Crystal record: Te8Se (C2)

This crystal was modelled from Te8S (C2; itself made from Te by substitution) by replacing S by Se.

Method
The geometry is from PBEsol (VASP, 520 eV cutoff) under symmetry constraints. Values from PBE (GPAW) follow a separate relaxation.

Computing times, on virtual CPUs of a shared server
Method | k-points | One run
PBEsol (VASP) | 7×7×2 | not given
PBE (GPAW) | 7×7×2 | 1.8 min on 6 CPUs
One run is the wall time to compute the 9-atom cell from scratch, at fixed geometry with those k-points, plus any analysis of its bands, orbitals and charges, which differs between methods.

Structure
data_Te8Se
_symmetry_space_group_name_H-M 'C2'
_symmetry_Int_Tables_number 5
_cell_length_a 7.395
_cell_length_b 4.299
_cell_length_c 17.594
_cell_angle_alpha 90
_cell_angle_beta 90.18
_cell_angle_gamma 90
loop_
_atom_site_label
_atom_site_fract_x
_atom_site_fract_y
_atom_site_fract_z
Se1 0 0.7524 0.5
Te1 0.1452 0.1356 0.2851
Te2 0.1418 0.1443 0.6033
Te3 0.0002 0.711 0.1708
Te4 0.3566 0.633 0.0565

Properties
Property | PBEsol | PBE
Formation energy (eV/atom) | −0.005 | n/a
Volume per atom (Å³) | 31.07 | 34.04
Bulk modulus (GPa) | 35 | n/a
Highest TO phonon at Γ (cm⁻¹) | 158 | n/a

The machine-learned potential MACE-MPA-0 has no result, as it relaxes the crystal to another structure.

Stability
At 0 K, PBEsol finds no imaginary vibration at the zone centre.